Relaxed structures: TaSi2

In TaSi2, every Ta atom was replaced by Zr or Nb. Each began in the structure of TaSi2, and the atoms and the lattice relaxed within its symmetry.

TaSi2 (P6422), relaxed in MS-PBEl (VASP):
{"group": "P6_422", "cell": {"a": 4.777, "c": 6.558}, "sites": [["Si", "6i", 0.1589, 0.3178, 0], ["Ta", "3c", 0, 0.5, "1/3"]]}

TaSi2 (P6422), relaxed in rSCAN (VASP):
{"group": "P6_422", "cell": {"a": 4.786, "c": 6.552}, "sites": [["Si", "6i", 0.1583, 0.3165, 0], ["Ta", "3c", 0, 0.5, "1/3"]]}

TaSi2 (P6422), relaxed in HISS+SOC (our DFT code):
{"group": "P6_422", "cell": {"a": 4.76, "c": 6.517}, "sites": [["Si", "6i", 0.1582, 0.3164, 0], ["Ta", "3c", 0, 0.5, "1/3"]]}

ZrSi2 (P6422), relaxed in WC (GPAW):
{"group": "P6_422", "cell": {"a": 4.969, "c": 6.881}, "sites": [["Si", "6i", 0.1587, 0.3174, 0], ["Zr", "3c", 0, 0.5, "1/3"]]}

ZrSi2 (P6422), relaxed in MS-PBEl (VASP):
{"group": "P6_422", "cell": {"a": 5.002, "c": 6.901}, "sites": [["Si", "6i", 0.1579, 0.3159, 0], ["Zr", "3c", 0, 0.5, "1/3"]]}

ZrSi2 (P6422), relaxed in rSCAN (VASP):
{"group": "P6_422", "cell": {"a": 5.002, "c": 6.892}, "sites": [["Si", "6i", 0.1569, 0.3139, 0], ["Zr", "3c", 0, 0.5, "1/3"]]}

ZrSi2 (P6422), relaxed in HSE06 (our DFT code):
{"group": "P6_422", "cell": {"a": 4.985, "c": 6.878}, "sites": [["Si", "6i", 0.158, 0.316, 0], ["Zr", "3c", 0, 0.5, "1/3"]]}

ZrSi2 (P6422), relaxed in HISS+SOC (our DFT code):
{"group": "P6_422", "cell": {"a": 4.974, "c": 6.857}, "sites": [["Si", "6i", 0.1573, 0.3147, 0], ["Zr", "3c", 0, 0.5, "1/3"]]}

NbSi2 (P6422), relaxed in WC (GPAW):
{"group": "P6_422", "cell": {"a": 4.781, "c": 6.579}, "sites": [["Nb", "3c", 0, 0.5, "1/3"], ["Si", "6i", 0.1597, 0.3194, 0]]}

NbSi2 (P6422), relaxed in MS-PBEl (VASP):
{"group": "P6_422", "cell": {"a": 4.792, "c": 6.581}, "sites": [["Nb", "3c", 0, 0.5, "1/3"], ["Si", "6i", 0.1591, 0.3181, 0]]}

NbSi2 (P6422), relaxed in rSCAN (VASP):
{"group": "P6_422", "cell": {"a": 4.808, "c": 6.586}, "sites": [["Nb", "3c", 0, 0.5, "1/3"], ["Si", "6i", 0.1583, 0.3165, 0]]}

NbSi2 (P6422), relaxed in HSE06 (our DFT code):
{"group": "P6_422", "cell": {"a": 4.782, "c": 6.556}, "sites": [["Nb", "3c", 0, 0.5, "1/3"], ["Si", "6i", 0.1588, 0.3175, 0]]}

NbSi2 (P6422), relaxed in HISS+SOC (our DFT code):
{"group": "P6_422", "cell": {"a": 4.766, "c": 6.529}, "sites": [["Nb", "3c", 0, 0.5, "1/3"], ["Si", "6i", 0.1584, 0.3168, 0]]}

ZrSi2 (P6422), held on the lattice of TaSi2, relaxed in WC (GPAW):
{"group": "P6_422", "cell": {"a": 4.778, "c": 6.568}, "sites": [["Si", "6i", 0.1585, 0.317, 0], ["Zr", "3c", 0, 0.5, "1/3"]]}

ZrSi2 (P6422), held on the lattice of TaSi2, relaxed in MS-PBEl (VASP):
{"group": "P6_422", "cell": {"a": 4.777, "c": 6.558}, "sites": [["Si", "6i", 0.1581, 0.3162, 0], ["Zr", "3c", 0, 0.5, "1/3"]]}

ZrSi2 (P6422), held on the lattice of TaSi2, relaxed in rSCAN (VASP):
{"group": "P6_422", "cell": {"a": 4.786, "c": 6.552}, "sites": [["Si", "6i", 0.1572, 0.3144, 0], ["Zr", "3c", 0, 0.5, "1/3"]]}

ZrSi2 (P6422), held on the lattice of TaSi2, relaxed in HSE06 (our DFT code):
{"group": "P6_422", "cell": {"a": 4.78, "c": 6.545}, "sites": [["Si", "6i", 0.1585, 0.317, 0], ["Zr", "3c", 0, 0.5, "1/3"]]}

ZrSi2 (P6422), held on the lattice of TaSi2, relaxed in HISS+SOC (our DFT code):
{"group": "P6_422", "cell": {"a": 4.76, "c": 6.516}, "sites": [["Si", "6i", 0.1581, 0.3163, 0], ["Zr", "3c", 0, 0.5, "1/3"]]}
